Relaxed structures: NbTe4

In NbTe4, a fraction x of the Nb atoms was replaced by Ta. Every composition used one cell of 10 atoms with 2 of these sites, and the atoms and the lattice relaxed.

NbTe4 (P4/mcc), relaxed in PBE (VASP):
{"group": "P4/mcc", "cell": {"a": 6.62, "c": 6.93}, "sites": [["Nb", "2a", 0, 0, 0.25], ["Te", "8m", 0.1408, 0.3222, 0.5]]}

NbTe4 (P4/mcc), relaxed in r2SCAN (GPAW):
{"group": "P4/mcc", "cell": {"a": 6.578, "c": 6.926}, "sites": [["Nb", "2a", 0, 0, 0.25], ["Te", "8m", 0.1396, 0.3239, 0.5]]}

TaNbTe8 (P422), relaxed in PBE (VASP):
{"group": "P422", "cell": {"a": 6.628, "c": 6.929}, "sites": [["Nb", "1b", 0, 0, 0.5], ["Ta", "1a", 0, 0, 0], ["Te", "8p", 0.1406, 0.3217, 0.2498]]}

TaNbTe8 (P422), relaxed in r2SCAN (GPAW):
{"group": "P422", "cell": {"a": 6.59, "c": 6.915}, "sites": [["Nb", "1b", 0, 0, 0.5], ["Ta", "1a", 0, 0, 0], ["Te", "8p", 0.1395, 0.3226, 0.2496]]}

TaTe4 (P4/mcc), relaxed in PBE (VASP):
{"group": "P4/mcc", "cell": {"a": 6.637, "c": 6.925}, "sites": [["Ta", "2a", 0, 0, 0.25], ["Te", "8m", 0.1403, 0.3211, 0.5]]}

TaTe4 (P4/mcc), relaxed in r2SCAN (GPAW):
{"group": "P4/mcc", "cell": {"a": 6.596, "c": 6.907}, "sites": [["Ta", "2a", 0, 0, 0.25], ["Te", "8m", 0.1393, 0.322, 0.5]]}
